Relaxed structures: Co2NiSi6

In Co2NiSi6, every Co atom was replaced by Pd, Ir or Pt. Each began in the structure of Co2NiSi6, and the atoms and the lattice relaxed within its symmetry.

Co2NiSi6 (P-3m1), relaxed in rSCAN (VASP):
{"group": "P-3m1", "cell": {"a": 3.757, "c": 9.263}, "sites": [["Co", "2d", "1/3", "2/3", 0.3322], ["Ni", "1a", 0, 0, 0], ["Si", "2c", 0, 0, 0.2545], ["Si", "2d", "1/3", "2/3", 0.0879], ["Si", "2d", "1/3", "2/3", 0.5809]]}

Co2NiSi6 (P-3m1), relaxed in mBEEF (VASP):
{"group": "P-3m1", "cell": {"a": 3.736, "c": 9.234}, "sites": [["Co", "2d", "1/3", "2/3", 0.3322], ["Ni", "1a", 0, 0, 0], ["Si", "2c", 0, 0, 0.254], ["Si", "2d", "1/3", "2/3", 0.0884], ["Si", "2d", "1/3", "2/3", 0.5804]]}

Co2NiSi6 (P-3m1), relaxed in HSE06 (our DFT code):
{"group": "P-3m1", "cell": {"a": 3.75, "c": 9.236}, "sites": [["Co", "2d", "1/3", "2/3", 0.332], ["Ni", "1a", 0, 0, 0], ["Si", "2c", 0, 0, 0.2553], ["Si", "2d", "1/3", "2/3", 0.0878], ["Si", "2d", "1/3", "2/3", 0.5808]]}

Co2NiSi6 (P-3m1), relaxed in AM05 (SIESTA):
{"group": "P-3m1", "cell": {"a": 3.758, "c": 9.261}, "sites": [["Co", "2d", "1/3", "2/3", 0.3324], ["Ni", "1a", 0, 0, 0], ["Si", "2c", 0, 0, 0.2545], ["Si", "2d", "1/3", "2/3", 0.0877], ["Si", "2d", "1/3", "2/3", 0.5812]]}

Pd2NiSi6 (P-3m1), relaxed in r2SCAN (our DFT code):
{"group": "P-3m1", "cell": {"a": 3.963, "c": 9.927}, "sites": [["Ni", "1a", 0, 0, 0], ["Pd", "2d", "1/3", "2/3", 0.3281], ["Si", "2c", 0, 0, 0.2333], ["Si", "2d", "1/3", "2/3", 0.0742], ["Si", "2d", "1/3", "2/3", 0.5797]]}

Pd2NiSi6 (P-3m1), relaxed in PBEsol (our DFT code):
{"group": "P-3m1", "cell": {"a": 3.964, "c": 9.867}, "sites": [["Ni", "1a", 0, 0, 0], ["Pd", "2d", "1/3", "2/3", 0.3285], ["Si", "2c", 0, 0, 0.2345], ["Si", "2d", "1/3", "2/3", 0.0737], ["Si", "2d", "1/3", "2/3", 0.5811]]}

Pd2NiSi6 (P-3m1), relaxed in LDA (VASP):
{"group": "P-3m1", "cell": {"a": 3.95, "c": 9.814}, "sites": [["Ni", "1a", 0, 0, 0], ["Pd", "2d", "1/3", "2/3", 0.3285], ["Si", "2c", 0, 0, 0.2345], ["Si", "2d", "1/3", "2/3", 0.0733], ["Si", "2d", "1/3", "2/3", 0.5815]]}

Pd2NiSi6 (P-3m1), relaxed in rSCAN (VASP):
{"group": "P-3m1", "cell": {"a": 3.958, "c": 9.967}, "sites": [["Ni", "1a", 0, 0, 0], ["Pd", "2d", "1/3", "2/3", 0.328], ["Si", "2c", 0, 0, 0.2321], ["Si", "2d", "1/3", "2/3", 0.0747], ["Si", "2d", "1/3", "2/3", 0.5787]]}

Pd2NiSi6 (P-3m1), relaxed in mBEEF (VASP):
{"group": "P-3m1", "cell": {"a": 3.971, "c": 9.731}, "sites": [["Ni", "1a", 0, 0, 0], ["Pd", "2d", "1/3", "2/3", 0.3285], ["Si", "2c", 0, 0, 0.237], ["Si", "2d", "1/3", "2/3", 0.0713], ["Si", "2d", "1/3", "2/3", 0.5833]]}

Pd2NiSi6 (P-3m1), relaxed in HSE06 (our DFT code):
{"group": "P-3m1", "cell": {"a": 3.958, "c": 9.888}, "sites": [["Ni", "1a", 0, 0, 0], ["Pd", "2d", "1/3", "2/3", 0.3285], ["Si", "2c", 0, 0, 0.2341], ["Si", "2d", "1/3", "2/3", 0.0744], ["Si", "2d", "1/3", "2/3", 0.5804]]}

Ir2NiSi6 (P-3m1), relaxed in r2SCAN (our DFT code):
{"group": "P-3m1", "cell": {"a": 3.946, "c": 9.705}, "sites": [["Ir", "2d", "1/3", "2/3", 0.326], ["Ni", "1a", 0, 0, 0], ["Si", "2c", 0, 0, 0.241], ["Si", "2d", "1/3", "2/3", 0.0752], ["Si", "2d", "1/3", "2/3", 0.5805]]}

Ir2NiSi6 (P-3m1), relaxed in PBEsol (our DFT code):
{"group": "P-3m1", "cell": {"a": 3.947, "c": 9.691}, "sites": [["Ir", "2d", "1/3", "2/3", 0.3261], ["Ni", "1a", 0, 0, 0], ["Si", "2c", 0, 0, 0.2412], ["Si", "2d", "1/3", "2/3", 0.0749], ["Si", "2d", "1/3", "2/3", 0.5809]]}

Ir2NiSi6 (P-3m1), relaxed in LDA (VASP):
{"group": "P-3m1", "cell": {"a": 3.936, "c": 9.667}, "sites": [["Ir", "2d", "1/3", "2/3", 0.3257], ["Ni", "1a", 0, 0, 0], ["Si", "2c", 0, 0, 0.2404], ["Si", "2d", "1/3", "2/3", 0.0743], ["Si", "2d", "1/3", "2/3", 0.5808]]}

Ir2NiSi6 (P-3m1), relaxed in rSCAN (VASP):
{"group": "P-3m1", "cell": {"a": 3.95, "c": 9.706}, "sites": [["Ir", "2d", "1/3", "2/3", 0.3259], ["Ni", "1a", 0, 0, 0], ["Si", "2c", 0, 0, 0.241], ["Si", "2d", "1/3", "2/3", 0.0748], ["Si", "2d", "1/3", "2/3", 0.5804]]}

Ir2NiSi6 (P-3m1), relaxed in mBEEF (VASP):
{"group": "P-3m1", "cell": {"a": 3.937, "c": 9.61}, "sites": [["Ir", "2d", "1/3", "2/3", 0.3259], ["Ni", "1a", 0, 0, 0], ["Si", "2c", 0, 0, 0.2425], ["Si", "2d", "1/3", "2/3", 0.0736], ["Si", "2d", "1/3", "2/3", 0.5816]]}

Ir2NiSi6 (P-3m1), relaxed in HSE06 (our DFT code):
{"group": "P-3m1", "cell": {"a": 3.94, "c": 9.674}, "sites": [["Ir", "2d", "1/3", "2/3", 0.3257], ["Ni", "1a", 0, 0, 0], ["Si", "2c", 0, 0, 0.242], ["Si", "2d", "1/3", "2/3", 0.0749], ["Si", "2d", "1/3", "2/3", 0.5804]]}

Pt2NiSi6 (P-3m1), relaxed in r2SCAN (our DFT code):
{"group": "P-3m1", "cell": {"a": 3.994, "c": 9.805}, "sites": [["Ni", "1a", 0, 0, 0], ["Pt", "2d", "1/3", "2/3", 0.3292], ["Si", "2c", 0, 0, 0.2351], ["Si", "2d", "1/3", "2/3", 0.0713], ["Si", "2d", "1/3", "2/3", 0.5834]]}

Pt2NiSi6 (P-3m1), relaxed in PBEsol (our DFT code):
{"group": "P-3m1", "cell": {"a": 3.997, "c": 9.772}, "sites": [["Ni", "1a", 0, 0, 0], ["Pt", "2d", "1/3", "2/3", 0.3292], ["Si", "2c", 0, 0, 0.2356], ["Si", "2d", "1/3", "2/3", 0.0707], ["Si", "2d", "1/3", "2/3", 0.584]]}

Pt2NiSi6 (P-3m1), relaxed in LDA (VASP):
{"group": "P-3m1", "cell": {"a": 3.986, "c": 9.731}, "sites": [["Ni", "1a", 0, 0, 0], ["Pt", "2d", "1/3", "2/3", 0.329], ["Si", "2c", 0, 0, 0.2353], ["Si", "2d", "1/3", "2/3", 0.0701], ["Si", "2d", "1/3", "2/3", 0.5842]]}

Pt2NiSi6 (P-3m1), relaxed in rSCAN (VASP):
{"group": "P-3m1", "cell": {"a": 3.994, "c": 9.816}, "sites": [["Ni", "1a", 0, 0, 0], ["Pt", "2d", "1/3", "2/3", 0.3292], ["Si", "2c", 0, 0, 0.2348], ["Si", "2d", "1/3", "2/3", 0.0713], ["Si", "2d", "1/3", "2/3", 0.5832]]}

Pt2NiSi6 (P-3m1), relaxed in mBEEF (VASP):
{"group": "P-3m1", "cell": {"a": 3.993, "c": 9.634}, "sites": [["Ni", "1a", 0, 0, 0], ["Pt", "2d", "1/3", "2/3", 0.3289], ["Si", "2c", 0, 0, 0.2382], ["Si", "2d", "1/3", "2/3", 0.0689], ["Si", "2d", "1/3", "2/3", 0.5855]]}

Pt2NiSi6 (P-3m1), relaxed in HSE06 (our DFT code):
{"group": "P-3m1", "cell": {"a": 3.99, "c": 9.765}, "sites": [["Ni", "1a", 0, 0, 0], ["Pt", "2d", "1/3", "2/3", 0.3292], ["Si", "2c", 0, 0, 0.236], ["Si", "2d", "1/3", "2/3", 0.0715], ["Si", "2d", "1/3", "2/3", 0.5838]]}

Pt2NiSi6 (P-3m1), relaxed in AM05 (SIESTA):
{"group": "P-3m1", "cell": {"a": 4.006, "c": 9.779}, "sites": [["Ni", "1a", 0, 0, 0], ["Pt", "2d", "1/3", "2/3", 0.3289], ["Si", "2c", 0, 0, 0.2355], ["Si", "2d", "1/3", "2/3", 0.07], ["Si", "2d", "1/3", "2/3", 0.5843]]}

Ir2NiSi6 (P-3m1), held on the lattice of Co2NiSi6, relaxed in r2SCAN (our DFT code):
{"group": "P-3m1", "cell": {"a": 3.76, "c": 9.263}, "sites": [["Ir", "2d", "1/3", "2/3", 0.3249], ["Ni", "1a", 0, 0, 0], ["Si", "2c", 0, 0, 0.2377], ["Si", "2d", "1/3", "2/3", 0.0728], ["Si", "2d", "1/3", "2/3", 0.5795]]}

Ir2NiSi6 (P-3m1), held on the lattice of Co2NiSi6, relaxed in PBEsol (our DFT code):
{"group": "P-3m1", "cell": {"a": 3.758, "c": 9.265}, "sites": [["Ir", "2d", "1/3", "2/3", 0.3248], ["Ni", "1a", 0, 0, 0], ["Si", "2c", 0, 0, 0.2376], ["Si", "2d", "1/3", "2/3", 0.0726], ["Si", "2d", "1/3", "2/3", 0.5795]]}

Ir2NiSi6 (P-3m1), held on the lattice of Co2NiSi6, relaxed in LDA (VASP):
{"group": "P-3m1", "cell": {"a": 3.739, "c": 9.219}, "sites": [["Ir", "2d", "1/3", "2/3", 0.3244], ["Ni", "1a", 0, 0, 0], ["Si", "2c", 0, 0, 0.2366], ["Si", "2d", "1/3", "2/3", 0.0719], ["Si", "2d", "1/3", "2/3", 0.5793]]}

Ir2NiSi6 (P-3m1), held on the lattice of Co2NiSi6, relaxed in rSCAN (VASP):
{"group": "P-3m1", "cell": {"a": 3.757, "c": 9.262}, "sites": [["Ir", "2d", "1/3", "2/3", 0.3248], ["Ni", "1a", 0, 0, 0], ["Si", "2c", 0, 0, 0.2374], ["Si", "2d", "1/3", "2/3", 0.0725], ["Si", "2d", "1/3", "2/3", 0.5793]]}

Ir2NiSi6 (P-3m1), held on the lattice of Co2NiSi6, relaxed in mBEEF (VASP):
{"group": "P-3m1", "cell": {"a": 3.736, "c": 9.234}, "sites": [["Ir", "2d", "1/3", "2/3", 0.3243], ["Ni", "1a", 0, 0, 0], ["Si", "2c", 0, 0, 0.2372], ["Si", "2d", "1/3", "2/3", 0.072], ["Si", "2d", "1/3", "2/3", 0.579]]}

Ir2NiSi6 (P-3m1), held on the lattice of Co2NiSi6, relaxed in HSE06 (our DFT code):
{"group": "P-3m1", "cell": {"a": 3.75, "c": 9.237}, "sites": [["Ir", "2d", "1/3", "2/3", 0.3247], ["Ni", "1a", 0, 0, 0], ["Si", "2c", 0, 0, 0.238], ["Si", "2d", "1/3", "2/3", 0.0726], ["Si", "2d", "1/3", "2/3", 0.5793]]}
